Relaxed structures: InGa3Sb4

One point defect at a time was put into InGa3Sb4: Sb vacancy (next to 4 Ga); Ga interstitial. The perfect cell has 32 atoms. Its lattice was held, and the atoms relaxed.

InGa3Sb4 (Amm2), relaxed in r2SCAN+D3(BJ)-ATM:
{"group": "Amm2", "cell": {"a": 4.395, "b": 8.792, "c": 12.428}, "sites": [["Ga", "2a", 0, 0, 0.4999], ["Ga", "4e", 0.5, 0.2496, 0.7501], ["In", "2a", 0, 0, 0.9994], ["Sb", "2b", 0.5, 0, 0.134], ["Sb", "2b", 0.5, 0, 0.6248], ["Sb", "4d", 0, 0.2415, 0.3708]]}

A neutral Sb vacancy (next to 4 Ga) in InGa3Sb4 (Amm2), 32-atom cell, relaxed in r2SCAN:
{"group": "Imm2", "cell": {"a": 8.835, "b": 17.651, "c": 12.49}, "sites": [["Ga", "4c", 0.2099, 0, 0.2698], ["Ga", "4c", 0.2433, 0, 0.7486], ["Ga", "4d", 0, 0.1299, 0.5031], ["Ga", "4d", 0, 0.406, 0.5092], ["Ga", "8e", 0.247, 0.2476, 0.7454], ["In", "4d", 0, 0.1284, 0.9901], ["In", "4d", 0, 0.3768, 0.0011], ["Sb", "2a", 0, 0, 0.123], ["Sb", "2a", 0, 0, 0.6201], ["Sb", "2b", 0, 0.5, 0.1369], ["Sb", "4d", 0, 0.2494, 0.132], ["Sb", "4d", 0, 0.2624, 0.6192], ["Sb", "8e", 0.2349, 0.3765, 0.37], ["Sb", "8e", 0.2412, 0.1292, 0.3718]]}

A neutral Sb vacancy (next to 4 Ga) in InGa3Sb4 (Amm2), 32-atom cell, relaxed in PBE:
{"group": "Imm2", "cell": {"a": 8.95, "b": 17.88, "c": 12.648}, "sites": [["Ga", "4c", 0.208, 0, 0.271], ["Ga", "4c", 0.2426, 0, 0.749], ["Ga", "4d", 0, 0.1296, 0.5029], ["Ga", "4d", 0, 0.4063, 0.5101], ["Ga", "8e", 0.2464, 0.2474, 0.7446], ["In", "4d", 0, 0.1285, 0.9891], ["In", "4d", 0, 0.377, 0.0018], ["Sb", "2a", 0, 0, 0.1223], ["Sb", "2a", 0, 0, 0.6201], ["Sb", "2b", 0, 0.5, 0.1378], ["Sb", "4d", 0, 0.2492, 0.1318], ["Sb", "4d", 0, 0.2622, 0.6183], ["Sb", "8e", 0.2343, 0.3762, 0.37], ["Sb", "8e", 0.2417, 0.1296, 0.3721]]}

A neutral Sb vacancy (next to 4 Ga) in InGa3Sb4 (Amm2), 32-atom cell, relaxed in r2SCAN+D3(BJ)-ATM:
{"group": "Imm2", "cell": {"a": 8.792, "b": 17.578, "c": 12.428}, "sites": [["Ga", "4c", 0.2126, 0, 0.2678], ["Ga", "4c", 0.2434, 0, 0.7489], ["Ga", "4d", 0, 0.1297, 0.5026], ["Ga", "4d", 0, 0.407, 0.5116], ["Ga", "8e", 0.2471, 0.2473, 0.7456], ["In", "4d", 0, 0.1284, 0.9896], ["In", "4d", 0, 0.3768, 0.0009], ["Sb", "2a", 0, 0, 0.1224], ["Sb", "2a", 0, 0, 0.6203], ["Sb", "2b", 0, 0.5, 0.1369], ["Sb", "4d", 0, 0.2494, 0.132], ["Sb", "4d", 0, 0.2622, 0.6192], ["Sb", "8e", 0.2337, 0.3766, 0.3708], ["Sb", "8e", 0.2415, 0.129, 0.3712]]}

A neutral Ga interstitial in InGa3Sb4 (Amm2), 32-atom cell, relaxed in r2SCAN:
33
Lattice="0 -8.835 0 8.8254 -4.4175 6.2451 -8.8254 -4.4175 6.2451" pbc="T T T"
Ga 0.006 -4.485 0.04
In -0.012 -0.047 0.067
Sb -0.067 -2.354 1.626
Sb -0.009 -6.599 1.655
Ga 2.202 -6.679 3.135
Ga 2.135 -2.247 3.1
Ga -2.18 -11.116 3.23
Ga -2.192 -6.711 3.178
Sb -2.19 -4.506 4.635
Sb 2.211 -4.488 4.61
Ga 4.413 -11.095 4.686
Sb -6.626 -8.903 4.744
Sb -2.2 -8.903 4.744
Sb 2.175 -8.852 4.718
Sb 6.65 -8.852 4.718
Ga -4.413 -8.925 6.264
Ga -0.006 -8.903 6.285
Ga 4.413 -8.861 6.326
In -4.413 -4.452 6.288
In 0.012 -4.465 6.312
In 4.413 -4.624 6.401
Sb -4.413 -6.772 7.84
Sb 4.413 -11.059 7.934
Sb -4.413 -11.021 7.898
Sb 0.009 -11.017 7.9
Sb 0.067 -6.771 7.871
Sb 4.413 -6.835 8.042
Ga -2.135 -6.665 9.345
Ga -2.202 -11.097 9.38
Ga 2.192 -11.129 9.424
Ga 2.18 -15.533 9.475
Sb -2.211 -8.905 10.855
Sb 2.19 -8.924 10.88

A neutral Ga interstitial in InGa3Sb4 (Amm2), 32-atom cell, relaxed in PBE:
33
Lattice="0 -8.9503 0 8.9401 -4.4752 6.3239 -8.9401 -4.4752 6.3239" pbc="T T T"
Ga 0 -4.551 0.037
In -0.015 -8.992 0.063
Sb -0.083 -2.383 1.632
Sb -0.005 -6.688 1.679
Ga 2.147 -2.277 3.12
Ga -2.222 -6.799 3.214
Ga 2.236 -6.767 3.181
Ga -2.204 -11.259 3.282
Sb -2.219 -4.568 4.697
Sb 2.246 -4.537 4.669
Ga 4.47 -11.248 4.751
Sb -6.712 -9.014 4.806
Sb -2.228 -9.014 4.806
Sb 2.214 -8.98 4.775
Sb 6.727 -8.98 4.775
Ga -4.47 -9.037 6.348
In 0.015 -13.468 6.387
Ga 0 -9.026 6.36
Ga 4.47 -8.963 6.416
In -4.47 -4.51 6.37
In 4.47 -4.697 6.49
Sb -4.47 -6.856 7.946
Sb -4.47 -11.165 7.996
Sb 0.005 -11.163 8.003
Sb 4.47 -11.204 8.023
Sb 0.083 -6.858 7.956
Sb 4.47 -6.923 8.162
Ga -2.147 -6.752 9.444
Ga 2.222 -11.274 9.538
Ga -2.236 -11.242 9.505
Ga 2.204 -15.734 9.606
Sb -2.246 -9.012 10.993
Sb 2.219 -9.043 11.021

A neutral Ga interstitial in InGa3Sb4 (Amm2), 32-atom cell, relaxed in r2SCAN+D3(BJ)-ATM:
33
Lattice="0 -8.7918 0 8.7892 -4.3959 6.2138 -8.7892 -4.3959 6.2138" pbc="T T T"
Ga 0.005 -4.463 0.037
In -0.013 -0.047 0.067
Sb -0.01 -6.565 1.647
Sb -0.068 -2.343 1.618
Ga 2.192 -6.647 3.118
Ga 2.126 -2.233 3.083
Ga -2.169 -11.061 3.216
Ga -2.184 -6.681 3.161
Sb -2.181 -4.487 4.612
Sb 2.202 -4.465 4.586
Ga 4.395 -11.043 4.665
Sb -6.599 -8.859 4.721
Sb -2.191 -8.859 4.721
Sb 2.166 -8.807 4.694
Sb 6.623 -8.807 4.694
Ga -4.395 -8.881 6.231
Ga -0.005 -8.858 6.251
Ga 4.395 -8.817 6.292
In -4.395 -4.429 6.257
In 0.013 -4.442 6.281
In 4.395 -4.609 6.37
Sb -4.395 -6.739 7.8
Sb 0.068 -6.739 7.832
Sb -4.395 -10.965 7.86
Sb 0.01 -10.961 7.861
Sb 4.395 -11.007 7.893
Sb 4.395 -6.806 8.008
Ga -2.192 -11.043 9.332
Ga -2.126 -6.629 9.296
Ga 2.169 -15.457 9.43
Ga 2.184 -11.077 9.375
Sb -2.202 -8.861 10.8
Sb 2.181 -8.882 10.826
